Relaxed structures: Cd2Zn3S3Te2

In Cd2Zn3S3Te2, a fraction x of the Cd atoms was replaced by Hg. Every composition used one cell of 10 atoms with 2 of these sites, and the atoms and the lattice relaxed.

Cd2Zn3S3Te2 (Cm), relaxed in PBEsol:
{"group": "Cm", "cell": {"a": 13.599, "b": 4.103, "c": 10.076, "beta": 119.62}, "sites": [["Cd", "2a", 0.0729, 0.5, 0.3639], ["Cd", "2a", 0.2275, 0, 0.8409], ["S", "2a", 0.0983, 0.5, 0.1304], ["S", "2a", 0.3274, 0.5, 0.9964], ["S", "2a", 0.3759, 0, 0.3292], ["Te", "2a", 0.2021, 0, 0.5501], ["Te", "2a", 0.4987, 0.5, 0.7487], ["Zn", "2a", 0.0055, 0, 0.0143], ["Zn", "2a", 0.2915, 0.5, 0.2028], ["Zn", "2a", 0.4004, 0, 0.5734]]}

Cd2Zn3S3Te2 (Cm), relaxed in r2SCAN:
{"group": "Cm", "cell": {"a": 13.722, "b": 4.139, "c": 10.158, "beta": 119.76}, "sites": [["Cd", "2a", 0.0721, 0.5, 0.363], ["Cd", "2a", 0.228, 0, 0.8411], ["S", "2a", 0.0986, 0.5, 0.13], ["S", "2a", 0.3285, 0.5, 0.9977], ["S", "2a", 0.3753, 0, 0.3299], ["Te", "2a", 0.2014, 0, 0.5493], ["Te", "2a", 0.4989, 0.5, 0.7485], ["Zn", "2a", 0.006, 0, 0.0137], ["Zn", "2a", 0.2915, 0.5, 0.2029], ["Zn", "2a", 0.3997, 0, 0.5739]]}

CdHgZn3S3Te2 (Cm), relaxed in PBEsol:
{"group": "Cm", "cell": {"a": 13.602, "b": 4.108, "c": 10.08, "beta": 119.46}, "sites": [["Cd", "2a", 0.2275, 0, 0.8418], ["Hg", "2a", 0.0734, 0.5, 0.3665], ["S", "2a", 0.0976, 0.5, 0.1286], ["S", "2a", 0.327, 0.5, 0.9958], ["S", "2a", 0.3743, 0, 0.328], ["Te", "2a", 0.204, 0, 0.5519], ["Te", "2a", 0.4985, 0.5, 0.7482], ["Zn", "2a", 0.0053, 0, 0.0147], ["Zn", "2a", 0.2908, 0.5, 0.2016], ["Zn", "2a", 0.4016, 0, 0.573]]}

CdHgZn3S3Te2 (Cm), relaxed in r2SCAN:
{"group": "Cm", "cell": {"a": 13.727, "b": 4.143, "c": 10.16, "beta": 119.58}, "sites": [["Cd", "2a", 0.2279, 0, 0.842], ["Hg", "2a", 0.0727, 0.5, 0.3665], ["S", "2a", 0.0979, 0.5, 0.1282], ["S", "2a", 0.328, 0.5, 0.9968], ["S", "2a", 0.3736, 0, 0.3284], ["Te", "2a", 0.2035, 0, 0.551], ["Te", "2a", 0.4987, 0.5, 0.7479], ["Zn", "2a", 0.0058, 0, 0.0145], ["Zn", "2a", 0.2908, 0.5, 0.2014], ["Zn", "2a", 0.401, 0, 0.5734]]}

Hg2Zn3S3Te2 (Cm), relaxed in HSE06:
{"group": "Cm", "cell": {"a": 13.766, "b": 4.162, "c": 10.207, "beta": 119.51}, "sites": [["Hg", "2a", 0.0753, 0.5, 0.3688], ["Hg", "2a", 0.2234, 0, 0.8372], ["S", "2a", 0.0983, 0.5, 0.1308], ["S", "2a", 0.3264, 0.5, 0.9945], ["S", "2a", 0.3763, 0, 0.3289], ["Te", "2a", 0.204, 0, 0.5506], ["Te", "2a", 0.4972, 0.5, 0.7487], ["Zn", "2a", 0.0054, 0, 0.0165], ["Zn", "2a", 0.2914, 0.5, 0.2008], ["Zn", "2a", 0.4023, 0, 0.5731]]}

Hg2Zn3S3Te2 (Cm), relaxed in PBEsol:
{"group": "Cm", "cell": {"a": 13.609, "b": 4.111, "c": 10.094, "beta": 119.42}, "sites": [["Hg", "2a", 0.0738, 0.5, 0.3661], ["Hg", "2a", 0.2244, 0, 0.8397], ["S", "2a", 0.0984, 0.5, 0.1287], ["S", "2a", 0.3283, 0.5, 0.9976], ["S", "2a", 0.3749, 0, 0.3282], ["Te", "2a", 0.2044, 0, 0.5515], ["Te", "2a", 0.4964, 0.5, 0.748], ["Zn", "2a", 0.0059, 0, 0.0163], ["Zn", "2a", 0.2914, 0.5, 0.2016], ["Zn", "2a", 0.402, 0, 0.5724]]}

Hg2Zn3S3Te2 (Cm), relaxed in r2SCAN:
{"group": "Cm", "cell": {"a": 13.731, "b": 4.145, "c": 10.172, "beta": 119.51}, "sites": [["Hg", "2a", 0.073, 0.5, 0.366], ["Hg", "2a", 0.2243, 0, 0.8394], ["S", "2a", 0.0989, 0.5, 0.1284], ["S", "2a", 0.3296, 0.5, 0.9989], ["S", "2a", 0.3743, 0, 0.3288], ["Te", "2a", 0.2039, 0, 0.5505], ["Te", "2a", 0.4966, 0.5, 0.7477], ["Zn", "2a", 0.0065, 0, 0.0162], ["Zn", "2a", 0.2915, 0.5, 0.2014], ["Zn", "2a", 0.4015, 0, 0.5728]]}
